Relaxed structures: InSnCrF6

Sheets with different numbers of (0001) layers were taken from layered InSnCrF6, stacked as in the bulk. Indices refer to the conventional cell of the ordered crystal (P3). Each sheet stands free in vacuum, and its atoms and in-plane lattice relaxed.

InSnCrF6 (P3), spin-polarized, relaxed in vdW-DF (SIESTA):
{"group": "P3", "cell": {"a": 5.922, "c": 5.306}, "sites": [["Cr", "1b", "1/3", "2/3", 0.4548], ["F", "3d", 0.0091, 0.4603, 0.2536], ["F", "3d", 0.1204, 0.7604, 0.6536], ["In", "1a", 0, 0, 0.0347], ["Sn", "1c", "2/3", "1/3", 0.5465]]}

A sheet of InSnCrF6 (P3), 1 layer, spin-polarized, relaxed in rev-vdW-DF2 (VASP):
9
Lattice="5.8168 0 0 -2.9084 5.0375 0 0 0 16.915" pbc="T T F"
In 0 0 6.728
F -0.112 1.784 8.236
F 1.42 4.048 8.236
F -1.308 4.243 8.236
Sn 2.908 1.679 9.123
Cr 0 3.358 9.342
F 1.356 2.462 10.387
F -1.454 2.632 10.387
F 0.098 4.98 10.387

A sheet of InSnCrF6 (P3), 1 layer, spin-polarized, relaxed in r2SCAN+rVV10 (VASP) (doubtful):
9
Lattice="5.7331 0 0 -2.8666 4.965 0 0 0 16.915" pbc="T T F"
In 0 0 6.74
F -0.006 1.733 8.261
F -1.362 4.104 8.261
F 1.369 4.093 8.261
Sn 2.867 1.655 9.076
Cr 0 3.31 9.352
F -1.416 2.499 10.371
F 1.411 2.489 10.371
F 0.005 4.942 10.371

A sheet of InSnCrF6 (P3), 1 layer, spin-polarized, relaxed in vdW-DF (SIESTA):
9
Lattice="6.0114 0 0 -3.0057 5.206 0 0 0 16.915" pbc="T T F"
In 0 0 6.72
F -0.374 1.907 8.194
F 1.541 3.928 8.194
F -1.167 4.576 8.194
Sn 3.006 1.735 9.212
Cr 0 3.471 9.333
F 1.221 2.394 10.406
F -1.543 2.952 10.406
F 0.322 5.066 10.406

A sheet of InSnCrF6 (P3), 2 layers, spin-polarized, relaxed in rev-vdW-DF2 (VASP):
18
Lattice="5.8307 0 0 -2.9153 5.0495 0 0 0 21.8989" pbc="T T F"
In 0 0 6.457
F 0.005 1.788 7.963
F -1.37 4.151 7.963
F 1.365 4.16 7.963
Sn 2.915 1.683 8.833
Cr 0 3.366 9.068
F -1.413 2.547 10.112
F 1.416 2.552 10.112
F -0.003 5 10.112
In 0 0 12.004
F 0.08 1.792 13.5
F -1.403 4.084 13.5
F 1.323 4.223 13.5
Sn 2.915 1.683 14.374
Cr 0 3.366 14.602
F -1.376 2.493 15.641
F 1.445 2.611 15.641
F -0.068 4.995 15.641

A sheet of InSnCrF6 (P3), 2 layers, spin-polarized, relaxed in r2SCAN+rVV10 (VASP) (doubtful):
18
Lattice="5.7672 0 0 -2.8836 4.9946 0 0 0 21.8989" pbc="T T F"
In 0 0 6.666
F 0.001 1.757 8.16
F -1.363 4.116 8.16
F 1.362 4.117 8.16
Sn 2.884 1.665 8.977
Cr 0 3.33 9.254
F -1.42 2.509 10.271
F 1.421 2.51 10.271
F -0.001 4.97 10.271
In 0 0 11.86
F -0.003 1.754 13.341
F -1.362 4.12 13.341
F 1.366 4.114 13.341
Sn 2.884 1.665 14.154
Cr 0 3.33 14.432
F -1.425 2.511 15.441
F 1.421 2.505 15.441
F 0.004 4.973 15.441
